Computed properties of CoRhNi4Al8 (P2/m)

CoRhNi4Al8 was modelled from CoNi2Al4 (R-3m) by replacing 50% of the Co by Rh in an ordered pattern.

Structure relaxed by r2SCAN in the program VASP. Relaxed separately: PBEsol (VASP) and the machine-learned potential PET-OMat-S.

Computing times, on virtual CPUs of a shared Intel Xeon server
Method | k-points | One run
r2SCAN (VASP) | 8×5×5 | not given
r2SCAN (GPAW) | 8×5×5 | 8.1 min on 8 CPUs
PBEsol (VASP) | 8×5×5 | not given
r2SCAN-L (VASP) | 8×5×5 | not given
PET-OMat-S | n/a | under 1 s on 1 CPU
One run is the wall time to compute the 14-atom cell from scratch, at fixed geometry with those k-points, plus any analysis of its bands, orbitals and charges, which differs between methods.

The properties listed below are for a state with no moment on Co or Ni. The density of states is a broadened average over interpolated bands, and can be 20% or more from the value at the Fermi level itself.

The crystal is monoclinic (P2/m). Its primitive cell in extended XYZ format, in Å:
14
Lattice="2.018 -3.4952 0 2.0202 1.1663 6.5068 -6.0618 -3.4998 0.0005" pbc="T T T"
Al -0.011 -0.006 2.541
Al -2.01 -3.491 2.498
Al -0.014 -2.338 4.009
Al -4.03 -2.327 3.966
Al -2.052 -1.185 0.891
Al -4.007 -4.643 0.914
Al 1.983 -1.185 5.594
Al -1.99 -1.149 5.616
Rh 0 0 0
Co -2.022 -3.498 0
Ni -0.009 -0.005 4.946
Ni -2.014 -3.493 4.942
Ni -0.01 -2.336 1.566
Ni -4.033 -2.328 1.561

At 0 K, PET-OMat-S finds no imaginary vibration in a supercell of 56 atoms.

Property | r2SCAN | PBEsol | PET-OMat-S
Formation energy (eV/atom) | −0.705 | −0.687 | −0.669
Volume per atom (Å³) | 13.13 | 13.12 | 13.46
Bulk modulus (GPa) | n/a | n/a | 137
Density of states within 0.4 eV of E_F (states/eV per atom) | 0.23 | 0.27 | n/a

It has no band gap in r2SCAN, and the states at the Fermi level are mainly Ni d and Co d.